Computed properties of Sr2Fe2OS2H2 (I4/mmm)

Sr2Fe2OS2H2 was built from Sr2Fe2OS2F2 (I4/mmm) by replacing F by H.

Method
Structure relaxed by r2SCAN in our DFT code. Also run on that structure: PBEsol+SOC (VASP). Relaxed separately: PBEsol (our DFT code) and the machine-learned potential MACE-MPA-0.

Computing times, on virtual CPUs of a shared AMD EPYC server
Method | k-points | One run
r2SCAN (our DFT code) | 7×7×7 | 61 s on 1 CPU
PBEsol (our DFT code) | 7×7×7 | 40 s on 1 CPU
PBEsol+SOC (VASP) | 7×7×7 | not given
r2SCAN+rVV10 (our DFT code) | 7×7×7 | 36 s on 1 CPU
TM (VASP) | 7×7×7 | not given
HSE06 (our DFT code) | 7×7×7 | 36 s on 12 CPUs
MACE-MPA-0 | n/a | under 1 s on 1 CPU
PBEsol+DMFT (w2dynamics) | 10×10×10 | not given
One run is the wall time to compute the 9-atom cell from scratch, at fixed geometry with those k-points, plus any analysis of its bands, orbitals and charges, which differs between methods. DMFT's k-points and times are for primitive cells, which can have fewer atoms, and one run covers its bands and all the iterations of its loop.

r2SCAN tends to overstate a metal's moments. The formation energy's elemental references include the S8 molecule. The density of states is a broadened average over interpolated bands, and can be 20% or more from the value at the Fermi level itself. Bulk Sr2Fe2OS2H2 was computed with parallel spins. At its relaxed geometry under PBEsol, the lower of two antiparallel starts ends within 15 meV per magnetic atom, so the true order is left open.

Structure
The crystal is tetragonal, I4/mmm (No. 139), with a = 4.013 Å, c = 17.822 Å. Its sites are O 2a (0, 0, 0); H 4d (0, 1/2, 1/4); S 4e (0, 0, 0.4059); Fe 4c (0, 1/2, 0); Sr 4e (0, 0, 0.1706).

Properties
Property | Method and value
Formation energy (eV/atom) | r2SCAN gives −1.196, PBEsol gives −0.972
Spin moment per atom (μB) | r2SCAN gives 0.89, PBEsol gives 0.76, PBEsol+SOC gives 0.86
Volume per atom (Å³) | r2SCAN gives 15.95, PBEsol gives 14.91, MACE-MPA-0 gives 16.87
Bulk modulus (GPa) | PBEsol gives 47, MACE-MPA-0 gives 46
Density of states at E_F (states/eV per atom) | r2SCAN gives 0.25, PBEsol gives 0.54, PBEsol+SOC gives 0.48
Shear modulus (GPa) | MACE-MPA-0 gives 26
Debye temperature from elasticity (K) | MACE-MPA-0 gives 328

It has no band gap in r2SCAN, and the states at the Fermi level are mainly Fe d. The hybrid HSE06 in our DFT code disagrees on the bulk modulus, giving 66 GPa. Dynamical mean-field theory (PBEsol+DMFT in w2dynamics; U = 7.2 eV and J = 0.82 eV on Fe d; a static U of 8 eV on O p and 3 eV on S p) describes the paramagnet at 600 K. Such results depend on U and J, and a gap is typically 0.6 eV off. The paramagnet is an insulator, whose states are 90% Fe d just below the gap and 67% just above. It has a gap of about 2.2 eV and unscreened d moments of up to 3.8 μB.

Stability
At 0 K, r2SCAN finds no imaginary vibration at the zone centre.